Trigonal CaTaN2 from first principles

The starting structure is a calculated one, made by putting other elements into a structure from the Materials Project or the Crystallography Open Database and relaxing it with the learned potential PET-OMat.

Our DFT code relaxed the cell in PBEsol, with our DFT code's soft PAW datasets, plane waves to 420 eV, Gaussian smearing of 0.1 eV. A copy was also relaxed with the machine-learned potential PET-MAD-S 1.6.

Computing times, on virtual CPUs of a shared AMD EPYC server
Method | k-points | One run
PBEsol (our DFT code) | 14×14×14 | 29 s on 1 CPU
r2SCAN (our DFT code) | 14×14×14 | 55 s on 1 CPU
HSE06 (our DFT code) | 11×11×11 | 48 s on 4 CPUs
HSEsol+SOC (our DFT code) | 11×11×11 | 1.8 min on 16 CPUs
RPA@r2SCAN (VASP) | n/a | not given
PET-MAD-S 1.6 | n/a | under 1 s on 1 CPU
One run is the wall time to compute the 4-atom cell from scratch, at fixed geometry with those k-points, plus any analysis of its bands, orbitals and charges, which differs between methods. The RPA's time for a cell covers about twenty starts of its program, on the primitive cell and several k-meshes, which count as one run.

The plasma energy is the unscreened one, from the bands' slopes on the Fermi surface, which was sampled on a fine grid of its own, and not on the k-mesh. It is not the plasmon's energy, which is shifted by transitions between bands. Among metals that have been measured, Drude fits to optical data mostly come within 10% of such values for simple and noble metals. They are up to about 40% lower for transition metals and their compounds, and lower still for strongly correlated ones. The mean over directions is a root mean square. Spin-orbit coupling can matter with Ta: in tests on metals with 5d elements, it lowered the plasma energy by 5% typically and 17% at most. The resistivity is only the part that phonons cause in a perfect, ordered crystal, by the Boltzmann equation with harmonic phonons and no thermal expansion. In tests, half of 74 compounds measured 1.1 to 2 times r2SCAN's value, or 1.2 to 2.1 times PBEsol's, in part from their defects. A quarter measured more, carbides often several times as much, and a few about a third less than was computed. Spin-orbit coupling is left out, and can matter with Ta: in tests with Ta, W, Re, Ir and Pt, leaving it out put the resistivity 4 to 36% low. With a mean free path under about 3 nm a real metal's resistivity begins to saturate. That is left out, and may be why PBEsol puts titanium's and vanadium's about 25% high. The mean over directions is the inverse of the mean conductivity, and is near a polycrystal's value.

The crystal is trigonal (R-3m). Its primitive cell in extended XYZ format, in Å:
4
Lattice="-1.5717 2.7222 0 1.5717 2.7222 0 -1.5717 -0.9074 -5.5131" pbc="T T T"
N 0 1.815 -1.577
N -1.572 2.722 -3.936
Ca 0 0 0
Ta -1.572 0.907 -2.757

Method | Formation energy (eV/atom) | Volume per atom (Å³) | Resistivity from phonons at 300 K (mean over directions), in μΩ cm | Drude plasma energy (mean over directions), in eV
PBEsol | −1.392 | 11.79 | 41.4 | 5.44
PET-MAD-S 1.6 | −1.456 | 12.12 | n/a | n/a

It has no band gap in PBEsol, and the states at the Fermi level are mainly Ta d. It has none in HSE06 or HSEsol+SOC either.

The measured formation enthalpy is −1.668 eV/atom (McHale et al., 1997; it is an enthalpy at finite temperature), while PBEsol gives −1.392 eV/atom.

At 0 K, PBEsol finds no imaginary vibration in a supercell of 500 atoms. The RPA's numerical error is about 5 meV per atom in a crystal with a clear gap and 15 in one without, or at times three times that, so it doesn't resolve smaller differences. In RPA@r2SCAN (VASP), at the PBEsol geometry and so with some strain energy, this crystal's formation energy from the elements is −1.278 eV/atom.